Relaxed structures: CaMoO4

The amount of N in CaMoO4 was varied, by putting it in place of one O atom in cells of 24 and 12 atoms. In each cell the atoms and the lattice relaxed.

N substituting for O in CaMoO4 (I41/a), 6.25% N, spin-polarized, relaxed in r2SCAN (VASP):
24
Lattice="-2.6037 -2.6106 -5.7127 2.6387 2.6289 -5.737 5.2494 -5.2466 -0.0076" pbc="T T T"
O 3.994 -3.399 -9.553
O 1.275 -1.815 -9.597
Ca 2.672 -5.219 -8.574
O 0.847 -3.838 -7.595
O 6.069 -3.849 -7.638
O -0.728 -1.331 -7.612
O 4.499 -1.315 -7.638
O 3.46 -3.936 -6.686
N 1.881 -1.371 -6.706
Ca 5.26 -5.224 -5.721
Mo 2.655 -2.687 -5.683
Ca 5.261 -0.002 -5.747
Mo 2.632 2.619 -5.741
O 1.328 -3.451 -4.753
O 6.604 -3.401 -4.774
O -1.348 -1.818 -4.754
O 3.894 -1.806 -4.747
O 3.889 -4.42 -3.854
O 1.342 -0.784 -3.804
Mo 2.631 -5.221 -2.869
Ca -0.001 -2.611 -2.893
Mo 2.637 0.008 -2.882
O 4.477 -3.977 -0.983
O 0.789 -1.279 -0.97

N substituting for O in CaMoO4 (I41/a), 6.25% N, spin-polarized, relaxed in PBEsol (VASP):
24
Lattice="-2.5767 -2.5994 -5.6635 2.6231 2.6143 -5.6914 5.216 -5.23 -0.0144" pbc="T T T"
O 3.977 -3.394 -9.49
O 1.282 -1.803 -9.529
Ca 2.667 -5.2 -8.511
Mo 0.056 -2.595 -8.515
O 6.048 -3.845 -7.569
O 4.454 -1.315 -7.564
O 0.861 -3.847 -7.527
O -0.714 -1.329 -7.528
O 3.461 -3.925 -6.651
N 1.859 -1.391 -6.682
Ca 5.24 -5.209 -5.681
Mo 2.639 -2.677 -5.652
Ca 5.226 -0.012 -5.7
Mo 2.617 2.604 -5.7
O 1.314 -3.436 -4.712
O 6.56 -3.395 -4.733
O -1.328 -1.802 -4.704
O 3.872 -1.789 -4.701
O 3.865 -4.398 -3.832
O 1.336 -0.777 -3.777
Ca 0.004 -2.602 -2.866
Mo 2.618 -5.202 -2.84
O 4.44 -3.964 -0.998
O 0.796 -1.279 -0.97

N substituting for O in CaMoO4 (I41/a), 12.5% N, spin-polarized, relaxed in r2SCAN (VASP):
12
Lattice="0.0071 -5.248 0.0229 -5.2645 0.0072 0.0416 2.6816 -2.6025 -5.7551" pbc="T T T"
Ca 0.041 -5.222 -5.718
Mo -2.584 -2.683 -5.676
O 1.358 -3.445 -4.767
O -1.344 -7.039 -4.724
O -1.357 -4.411 -3.865
O 1.369 -6.03 -3.791
Mo -2.6 -5.199 -2.853
Ca 0.037 -2.595 -2.883
O -3.35 -3.92 -1.878
O -1.784 -1.163 -1.859
N -0.742 -3.997 -0.958
O -4.452 -1.331 -0.918

N substituting for O in CaMoO4 (I41/a), 12.5% N, spin-polarized, relaxed in PBEsol (VASP):
12
Lattice="0.0125 -5.219 0.0221 -5.2303 0.0127 0.0553 2.6823 -2.5915 -5.706" pbc="T T T"
Ca 0.064 -5.198 -5.66
Mo -2.557 -2.665 -5.624
O -1.317 -6.983 -4.664
O 1.361 -3.435 -4.709
O 1.381 -6.004 -3.768
O -1.327 -4.375 -3.829
Ca 0.047 -2.581 -2.856
Mo -2.564 -5.161 -2.813
O -3.332 -3.892 -1.838
O -1.752 -1.157 -1.816
N -0.749 -3.993 -0.974
O -4.407 -1.321 -0.911
